Relaxed structures: Sr2AuZn4Sn3

In Sr2AuZn4Sn3, one Zn atom in 12 (site 2 of 3) was replaced by Co, Ag or Cd. All runs used one cell of 30 atoms, in which the atoms and the lattice relaxed.

Sr2AuZn4Sn3 (C222), relaxed in r2SCAN:
{"group": "C222", "cell": {"a": 6.332, "b": 6.343, "c": 11.469}, "sites": [["Au", "2a", 0, 0, 0], ["Sn", "2b", 0, 0.5, 0], ["Sn", "4k", 0.25, 0.25, 0.3635], ["Sr", "4k", 0.25, 0.25, 0.7546], ["Zn", "2c", 0, 0.5, 0.5], ["Zn", "2d", 0, 0, 0.5], ["Zn", "4k", 0.25, 0.25, 0.1322]]}

Sr2AuZn4Sn3 (C222), relaxed in PBEsol:
{"group": "C222", "cell": {"a": 6.261, "b": 6.269, "c": 11.407}, "sites": [["Au", "2a", 0, 0, 0], ["Sn", "2b", 0, 0.5, 0], ["Sn", "4k", 0.25, 0.25, 0.363], ["Sr", "4k", 0.25, 0.25, 0.7544], ["Zn", "2c", 0, 0.5, 0.5], ["Zn", "2d", 0, 0, 0.5], ["Zn", "4k", 0.25, 0.25, 0.133]]}

Sr2AuZn4Sn3 (C222), relaxed in r2SCAN+rVV10:
{"group": "C222", "cell": {"a": 6.293, "b": 6.301, "c": 11.421}, "sites": [["Au", "2a", 0, 0, 0], ["Sn", "2b", 0, 0.5, 0], ["Sn", "4k", 0.25, 0.25, 0.3633], ["Sr", "4k", 0.25, 0.25, 0.7546], ["Zn", "2c", 0, 0.5, 0.5], ["Zn", "2d", 0, 0, 0.5], ["Zn", "4k", 0.25, 0.25, 0.1326]]}

Sr2AuZn4Sn3 (C222), relaxed in HSE06:
{"group": "C222", "cell": {"a": 6.347, "b": 6.356, "c": 11.61}, "sites": [["Au", "2a", 0, 0, 0], ["Sn", "2b", 0, 0.5, 0], ["Sn", "4k", 0.25, 0.25, 0.3628], ["Sr", "4k", 0.25, 0.25, 0.7541], ["Zn", "2c", 0, 0.5, 0.5], ["Zn", "2d", 0, 0, 0.5], ["Zn", "4k", 0.25, 0.25, 0.1331]]}

Sr2AuZn4Sn3 (C222), relaxed in HISS:
{"group": "C222", "cell": {"a": 6.32, "b": 6.33, "c": 11.574}, "sites": [["Au", "2a", 0, 0, 0], ["Sn", "2b", 0, 0.5, 0], ["Sn", "4k", 0.25, 0.25, 0.3632], ["Sr", "4k", 0.25, 0.25, 0.7538], ["Zn", "2c", 0, 0.5, 0.5], ["Zn", "2d", 0, 0, 0.5], ["Zn", "4k", 0.25, 0.25, 0.1337]]}

Co substituting for Zn (site 2 of 3) in Sr2AuZn4Sn3 (C222), 1 in 12, spin-polarized, relaxed in r2SCAN:
{"group": "C222", "cell": {"a": 6.341, "b": 19.063, "c": 11.355}, "sites": [["Au", "2a", 0, 0, 0], ["Au", "4g", 0, 0.3321, 0], ["Co", "2d", 0, 0, 0.5], ["Sn", "2b", 0, 0.5, 0], ["Sn", "4g", 0, 0.1684, 0], ["Sn", "4k", 0.25, 0.25, 0.3682], ["Sn", "8l", 0.2408, 0.0791, 0.6347], ["Sr", "4k", 0.25, 0.25, 0.7498], ["Sr", "8l", 0.2479, 0.4155, 0.2458], ["Zn", "2c", 0, 0.5, 0.5], ["Zn", "4h", 0, 0.1637, 0.5], ["Zn", "4h", 0, 0.3369, 0.5], ["Zn", "4k", 0.25, 0.25, 0.135], ["Zn", "8l", 0.2495, 0.4157, 0.8688]]}

Co substituting for Zn (site 2 of 3) in Sr2AuZn4Sn3 (C222), 1 in 12, spin-polarized, relaxed in PBEsol:
{"group": "C222", "cell": {"a": 6.272, "b": 18.824, "c": 11.254}, "sites": [["Au", "2a", 0, 0, 0], ["Au", "4g", 0, 0.3329, 0], ["Co", "2d", 0, 0, 0.5], ["Sn", "2b", 0, 0.5, 0], ["Sn", "4g", 0, 0.168, 0], ["Sn", "4k", 0.25, 0.25, 0.369], ["Sn", "8l", 0.2341, 0.0762, 0.6331], ["Sr", "4k", 0.25, 0.25, 0.7501], ["Sr", "8l", 0.2449, 0.4148, 0.2455], ["Zn", "2c", 0, 0.5, 0.5], ["Zn", "4h", 0, 0.1629, 0.5], ["Zn", "4h", 0, 0.3383, 0.5], ["Zn", "4k", 0.25, 0.25, 0.1353], ["Zn", "8l", 0.2493, 0.0838, 0.8671]]}

Co substituting for Zn (site 2 of 3) in Sr2AuZn4Sn3 (C222), 1 in 12, spin-polarized, relaxed in r2SCAN+rVV10:
{"group": "C222", "cell": {"a": 6.297, "b": 18.914, "c": 11.324}, "sites": [["Au", "2a", 0, 0, 0], ["Au", "4g", 0, 0.3322, 0], ["Co", "2d", 0, 0, 0.5], ["Sn", "2b", 0, 0.5, 0], ["Sn", "4g", 0, 0.1678, 0], ["Sn", "4k", 0.25, 0.25, 0.368], ["Sn", "8l", 0.2413, 0.0789, 0.635], ["Sr", "4k", 0.25, 0.25, 0.7509], ["Sr", "8l", 0.247, 0.4156, 0.246], ["Zn", "2c", 0, 0.5, 0.5], ["Zn", "4h", 0, 0.1628, 0.5], ["Zn", "4h", 0, 0.3368, 0.5], ["Zn", "4k", 0.25, 0.25, 0.1351], ["Zn", "8l", 0.2491, 0.416, 0.8681]]}

Co substituting for Zn (site 2 of 3) in Sr2AuZn4Sn3 (C222), 1 in 12, spin-polarized, relaxed in HSE06:
{"group": "C222", "cell": {"a": 6.32, "b": 19.096, "c": 11.574}, "sites": [["Au", "2a", 0, 0, 0], ["Au", "4g", 0, 0.3324, 0], ["Co", "2d", 0, 0, 0.5], ["Sn", "2b", 0, 0.5, 0], ["Sn", "4g", 0, 0.1673, 0], ["Sn", "4k", 0.25, 0.25, 0.3654], ["Sn", "8l", 0.2456, 0.0815, 0.6358], ["Sr", "4k", 0.25, 0.25, 0.7504], ["Sr", "8l", 0.2496, 0.4164, 0.2479], ["Zn", "2c", 0, 0.5, 0.5], ["Zn", "4h", 0, 0.1648, 0.5], ["Zn", "4h", 0, 0.3348, 0.5], ["Zn", "4k", 0.25, 0.25, 0.1355], ["Zn", "8l", 0.2483, 0.4157, 0.8659]]}

Co substituting for Zn (site 2 of 3) in Sr2AuZn4Sn3 (C222), 1 in 12, spin-polarized, relaxed in HISS:
{"group": "C222", "cell": {"a": 6.294, "b": 19.029, "c": 11.542}, "sites": [["Au", "2a", 0, 0, 0], ["Au", "4g", 0, 0.3323, 0], ["Co", "2d", 0, 0, 0.5], ["Sn", "2b", 0, 0.5, 0], ["Sn", "4g", 0, 0.1672, 0], ["Sn", "4k", 0.25, 0.25, 0.3655], ["Sn", "8l", 0.2475, 0.0822, 0.6357], ["Sr", "4k", 0.25, 0.25, 0.7505], ["Sr", "8l", 0.2497, 0.0835, 0.2485], ["Zn", "2c", 0, 0.5, 0.5], ["Zn", "4h", 0, 0.1647, 0.5], ["Zn", "4h", 0, 0.3343, 0.5], ["Zn", "4k", 0.25, 0.25, 0.1359], ["Zn", "8l", 0.2478, 0.4157, 0.8654]]}

Ag substituting for Zn (site 2 of 3) in Sr2AuZn4Sn3 (C222), 1 in 12, relaxed in r2SCAN:
{"group": "C222", "cell": {"a": 6.396, "b": 19.129, "c": 11.368}, "sites": [["Ag", "2d", 0, 0, 0.5], ["Au", "2a", 0, 0, 0], ["Au", "4g", 0, 0.3324, 0], ["Sn", "2b", 0, 0.5, 0], ["Sn", "4g", 0, 0.1671, 0], ["Sn", "4k", 0.25, 0.25, 0.3649], ["Sn", "8l", 0.2431, 0.4153, 0.6379], ["Sr", "4k", 0.25, 0.25, 0.7539], ["Sr", "8l", 0.2472, 0.0831, 0.246], ["Zn", "2c", 0, 0.5, 0.5], ["Zn", "4h", 0, 0.1644, 0.5], ["Zn", "4h", 0, 0.3324, 0.5], ["Zn", "4k", 0.25, 0.25, 0.1319], ["Zn", "8l", 0.2484, 0.4162, 0.8701]]}

Ag substituting for Zn (site 2 of 3) in Sr2AuZn4Sn3 (C222), 1 in 12, relaxed in PBEsol:
{"group": "C222", "cell": {"a": 6.31, "b": 18.917, "c": 11.318}, "sites": [["Ag", "2d", 0, 0, 0.5], ["Au", "2a", 0, 0, 0], ["Au", "4g", 0, 0.3324, 0], ["Sn", "2b", 0, 0.5, 0], ["Sn", "4g", 0, 0.1674, 0], ["Sn", "4k", 0.25, 0.25, 0.365], ["Sn", "8l", 0.2437, 0.4156, 0.6382], ["Sr", "4k", 0.25, 0.25, 0.7533], ["Sr", "8l", 0.2473, 0.0832, 0.246], ["Zn", "2c", 0, 0.5, 0.5], ["Zn", "4h", 0, 0.1644, 0.5], ["Zn", "4h", 0, 0.3327, 0.5], ["Zn", "4k", 0.25, 0.25, 0.1334], ["Zn", "8l", 0.2489, 0.4162, 0.8691]]}

Ag substituting for Zn (site 2 of 3) in Sr2AuZn4Sn3 (C222), 1 in 12, relaxed in r2SCAN+rVV10:
{"group": "C222", "cell": {"a": 6.344, "b": 19.005, "c": 11.335}, "sites": [["Ag", "2d", 0, 0, 0.5], ["Au", "2a", 0, 0, 0], ["Au", "4g", 0, 0.3324, 0], ["Sn", "2b", 0, 0.5, 0], ["Sn", "4g", 0, 0.1672, 0], ["Sn", "4k", 0.25, 0.25, 0.3649], ["Sn", "8l", 0.2432, 0.4153, 0.6381], ["Sr", "4k", 0.25, 0.25, 0.7538], ["Sr", "8l", 0.2471, 0.0831, 0.2459], ["Zn", "2c", 0, 0.5, 0.5], ["Zn", "4h", 0, 0.1644, 0.5], ["Zn", "4h", 0, 0.3325, 0.5], ["Zn", "4k", 0.25, 0.25, 0.1326], ["Zn", "8l", 0.2485, 0.4162, 0.8695]]}

Ag substituting for Zn (site 2 of 3) in Sr2AuZn4Sn3 (C222), 1 in 12, relaxed in HSE06:
{"group": "C222", "cell": {"a": 6.377, "b": 19.116, "c": 11.576}, "sites": [["Ag", "2d", 0, 0, 0.5], ["Au", "2a", 0, 0, 0], ["Au", "4g", 0, 0.3324, 0], ["Sn", "2b", 0, 0.5, 0], ["Sn", "4g", 0, 0.1671, 0], ["Sn", "4k", 0.25, 0.25, 0.3642], ["Sn", "8l", 0.2436, 0.4154, 0.6385], ["Sr", "4k", 0.25, 0.25, 0.7531], ["Sr", "8l", 0.2472, 0.0831, 0.247], ["Zn", "2c", 0, 0.5, 0.5], ["Zn", "4h", 0, 0.1644, 0.5], ["Zn", "4h", 0, 0.3327, 0.5], ["Zn", "4k", 0.25, 0.25, 0.1341], ["Zn", "8l", 0.2481, 0.4161, 0.8676]]}

Ag substituting for Zn (site 2 of 3) in Sr2AuZn4Sn3 (C222), 1 in 12, relaxed in HISS:
{"group": "C222", "cell": {"a": 6.344, "b": 19.045, "c": 11.55}, "sites": [["Ag", "2d", 0, 0, 0.5], ["Au", "2a", 0, 0, 0], ["Au", "4g", 0, 0.3323, 0], ["Sn", "2b", 0, 0.5, 0], ["Sn", "4g", 0, 0.1671, 0], ["Sn", "4k", 0.25, 0.25, 0.3645], ["Sn", "8l", 0.2432, 0.4152, 0.6383], ["Sr", "4k", 0.25, 0.25, 0.7528], ["Sr", "8l", 0.2471, 0.0831, 0.2473], ["Zn", "2c", 0, 0.5, 0.5], ["Zn", "4h", 0, 0.1644, 0.5], ["Zn", "4h", 0, 0.3325, 0.5], ["Zn", "4k", 0.25, 0.25, 0.1348], ["Zn", "8l", 0.2477, 0.416, 0.867]]}

Cd substituting for Zn (site 2 of 3) in Sr2AuZn4Sn3 (C222), 1 in 12, relaxed in r2SCAN:
{"group": "C222", "cell": {"a": 6.375, "b": 19.094, "c": 11.504}, "sites": [["Au", "2a", 0, 0, 0], ["Au", "4g", 0, 0.3325, 0], ["Cd", "2d", 0, 0, 0.5], ["Sn", "2b", 0, 0.5, 0], ["Sn", "4g", 0, 0.1676, 0], ["Sn", "4k", 0.25, 0.25, 0.3628], ["Sn", "8l", 0.2394, 0.4135, 0.6404], ["Sr", "4k", 0.25, 0.25, 0.7569], ["Sr", "8l", 0.2466, 0.0832, 0.2422], ["Zn", "2c", 0, 0.5, 0.5], ["Zn", "4h", 0, 0.1668, 0.5], ["Zn", "4h", 0, 0.3312, 0.5], ["Zn", "4k", 0.25, 0.25, 0.1322], ["Zn", "8l", 0.2493, 0.4163, 0.8707]]}

Cd substituting for Zn (site 2 of 3) in Sr2AuZn4Sn3 (C222), 1 in 12, relaxed in PBEsol:
{"group": "C222", "cell": {"a": 6.3, "b": 18.871, "c": 11.443}, "sites": [["Au", "2a", 0, 0, 0], ["Au", "4g", 0, 0.3326, 0], ["Cd", "2d", 0, 0, 0.5], ["Sn", "2b", 0, 0.5, 0], ["Sn", "4g", 0, 0.1675, 0], ["Sn", "4k", 0.25, 0.25, 0.3622], ["Sn", "8l", 0.2392, 0.4135, 0.6408], ["Sr", "4k", 0.25, 0.25, 0.7569], ["Sr", "8l", 0.2463, 0.0831, 0.2426], ["Zn", "2c", 0, 0.5, 0.5], ["Zn", "4h", 0, 0.1667, 0.5], ["Zn", "4h", 0, 0.3312, 0.5], ["Zn", "4k", 0.25, 0.25, 0.1329], ["Zn", "8l", 0.2495, 0.4163, 0.8698]]}

Cd substituting for Zn (site 2 of 3) in Sr2AuZn4Sn3 (C222), 1 in 12, relaxed in r2SCAN+rVV10:
{"group": "C222", "cell": {"a": 6.332, "b": 18.967, "c": 11.458}, "sites": [["Au", "2a", 0, 0, 0], ["Au", "4g", 0, 0.3325, 0], ["Cd", "2d", 0, 0, 0.5], ["Sn", "2b", 0, 0.5, 0], ["Sn", "4g", 0, 0.1675, 0], ["Sn", "4k", 0.25, 0.25, 0.3626], ["Sn", "8l", 0.2394, 0.4135, 0.6405], ["Sr", "4k", 0.25, 0.25, 0.7568], ["Sr", "8l", 0.2465, 0.0831, 0.2425], ["Zn", "2c", 0, 0.5, 0.5], ["Zn", "4h", 0, 0.1668, 0.5], ["Zn", "4h", 0, 0.3312, 0.5], ["Zn", "4k", 0.25, 0.25, 0.1326], ["Zn", "8l", 0.2493, 0.4163, 0.8702]]}

Cd substituting for Zn (site 2 of 3) in Sr2AuZn4Sn3 (C222), 1 in 12, relaxed in HSE06:
{"group": "C222", "cell": {"a": 6.389, "b": 19.117, "c": 11.647}, "sites": [["Au", "2a", 0, 0, 0], ["Au", "4g", 0, 0.3324, 0], ["Cd", "2d", 0, 0, 0.5], ["Sn", "2b", 0, 0.5, 0], ["Sn", "4g", 0, 0.1676, 0], ["Sn", "4k", 0.25, 0.25, 0.3623], ["Sn", "8l", 0.2404, 0.4137, 0.6407], ["Sr", "4k", 0.25, 0.25, 0.756], ["Sr", "8l", 0.2468, 0.0831, 0.2432], ["Zn", "2c", 0, 0.5, 0.5], ["Zn", "4h", 0, 0.1669, 0.5], ["Zn", "4h", 0, 0.3316, 0.5], ["Zn", "4k", 0.25, 0.25, 0.1334], ["Zn", "8l", 0.2493, 0.4163, 0.8694]]}

Cd substituting for Zn (site 2 of 3) in Sr2AuZn4Sn3 (C222), 1 in 12, relaxed in HISS:
{"group": "C222", "cell": {"a": 6.362, "b": 19.035, "c": 11.613}, "sites": [["Au", "2a", 0, 0, 0], ["Au", "4g", 0, 0.3324, 0], ["Cd", "2d", 0, 0, 0.5], ["Sn", "2b", 0, 0.5, 0], ["Sn", "4g", 0, 0.1676, 0], ["Sn", "4k", 0.25, 0.25, 0.3627], ["Sn", "8l", 0.2404, 0.4137, 0.6403], ["Sr", "4k", 0.25, 0.25, 0.7556], ["Sr", "8l", 0.2469, 0.0831, 0.2436], ["Zn", "2c", 0, 0.5, 0.5], ["Zn", "4h", 0, 0.1669, 0.5], ["Zn", "4h", 0, 0.3317, 0.5], ["Zn", "4k", 0.25, 0.25, 0.1341], ["Zn", "8l", 0.2492, 0.4162, 0.8687]]}
